Relaxed structures: CoNiCu3

The outermost plane of Co on both faces of a (11-20) film of CoNiCu3 was replaced by Ru, Ir or Pt. The film has 30 atoms in its cell. They relaxed, at the in-plane lattice that an earlier step gave it.

A (11-20) film of CoNiCu3, about 7 Å thick, spin-polarized, relaxed in PBEsol:
30
Lattice="10.3653 0 0 -0.5913 4.247 0 0 0 19.1891" pbc="T T F"
Cu 3.949 1.252 6.52
Cu 10.048 2.134 6.534
Cu 5.857 2.981 6.515
Ni 8.228 0.449 6.645
Co 1.536 3.803 6.751
Cu 10.331 0.01 7.697
Cu 6.107 0.871 7.671
Co 1.828 1.685 7.721
Ni 7.933 2.565 7.741
Cu 3.716 3.364 7.674
Ni 8.223 0.443 8.981
Cu 3.98 1.241 8.974
Cu 10.046 2.133 8.977
Cu 5.826 2.99 8.979
Co 1.54 3.807 9.028
Cu 10.342 0.01 10.212
Cu 6.121 0.866 10.21
Co 1.836 1.683 10.161
Ni 7.927 2.566 10.208
Cu 3.685 3.365 10.215
Ni 8.228 0.442 11.448
Cu 4.011 1.241 11.515
Cu 10.035 2.134 11.492
Cu 5.811 2.994 11.518
Co 1.533 3.808 11.468
Co 1.832 1.679 12.438
Ni 7.932 2.573 12.544
Cu 10.344 0.011 12.655
Cu 6.153 0.857 12.674
Cu 3.654 3.376 12.669

A (11-20) film of CoNiCu3, about 7 Å thick, with Ru for the outermost Co, spin-polarized, relaxed in PBEsol:
30
Lattice="10.3653 0 0 -0.5913 4.247 0 0 0 19.1584" pbc="T T F"
Cu 3.991 1.267 6.472
Cu 10.009 2.126 6.487
Cu 5.869 2.981 6.488
Ni 8.215 0.447 6.622
Ru 1.54 3.805 6.675
Cu 10.297 0.023 7.697
Cu 6.11 0.87 7.656
Co 1.828 1.685 7.666
Ni 7.924 2.565 7.724
Cu 3.755 3.35 7.669
Cu 3.978 1.229 8.947
Ni 8.218 0.446 8.969
Cu 10.046 2.144 8.951
Cu 5.827 2.984 8.969
Co 1.54 3.806 9.03
Co 1.836 1.683 10.128
Cu 10.342 0.02 10.208
Cu 6.123 0.861 10.19
Ni 7.923 2.57 10.189
Cu 3.683 3.353 10.211
Ni 8.22 0.441 11.434
Cu 4.05 1.227 11.489
Cu 10.001 2.147 11.462
Cu 5.814 2.993 11.503
Co 1.533 3.808 11.493
Ru 1.835 1.682 12.484
Ni 7.92 2.57 12.537
Cu 10.305 0.003 12.671
Cu 6.165 0.857 12.671
Cu 3.696 3.39 12.686

A (11-20) film of CoNiCu3, about 7 Å thick, with Ir for the outermost Co, spin-polarized, relaxed in PBEsol:
30
Lattice="10.3653 0 0 -0.5913 4.247 0 0 0 19.1584" pbc="T T F"
Cu 3.984 1.256 6.451
Cu 10.014 2.135 6.467
Cu 5.87 2.978 6.487
Ni 8.215 0.449 6.621
Ir 1.54 3.804 6.623
Cu 10.302 0.023 7.688
Cu 6.107 0.872 7.654
Co 1.827 1.684 7.684
Ni 7.928 2.564 7.723
Cu 3.75 3.35 7.659
Cu 3.988 1.242 8.948
Ni 8.219 0.443 8.964
Cu 10.038 2.135 8.952
Cu 5.827 2.989 8.964
Co 1.541 3.806 9.045
Co 1.837 1.683 10.113
Cu 10.334 0.011 10.207
Cu 6.123 0.865 10.195
Ni 7.923 2.567 10.194
Cu 3.692 3.365 10.211
Ni 8.224 0.44 11.435
Cu 4.046 1.226 11.499
Cu 10.006 2.146 11.47
Cu 5.811 2.995 11.505
Co 1.531 3.807 11.475
Ir 1.836 1.68 12.535
Ni 7.919 2.572 12.538
Cu 10.31 0.012 12.691
Cu 6.165 0.855 12.671
Cu 3.688 3.38 12.707

A (11-20) film of CoNiCu3, about 7 Å thick, with Pt for the outermost Co, spin-polarized, relaxed in PBEsol:
30
Lattice="10.3653 0 0 -0.5913 4.247 0 0 0 19.1584" pbc="T T F"
Cu 3.962 1.302 6.477
Cu 10.033 2.091 6.492
Cu 5.861 2.985 6.5
Pt 1.539 3.805 6.462
Ni 8.221 0.434 6.628
Cu 6.103 0.878 7.655
Ni 7.934 2.55 7.725
Cu 3.722 3.391 7.657
Cu 9.735 4.236 7.68
Co 1.829 1.686 7.816
Ni 8.222 0.432 8.96
Cu 3.99 1.265 8.967
Cu 10.037 2.116 8.971
Cu 5.828 2.997 8.961
Co 1.542 3.808 8.969
Cu 6.123 0.873 10.198
Co 1.837 1.685 10.19
Ni 7.926 2.556 10.198
Cu 3.695 3.389 10.191
Cu 9.742 4.239 10.188
Co 1.533 3.81 11.342
Ni 8.23 0.427 11.433
Cu 4.017 1.267 11.501
Cu 10.031 2.112 11.479
Cu 5.807 3.002 11.503
Ni 7.925 2.557 12.53
Cu 6.157 0.862 12.658
Pt 1.834 1.681 12.697
Cu 3.667 3.425 12.681
Cu 9.737 4.214 12.666
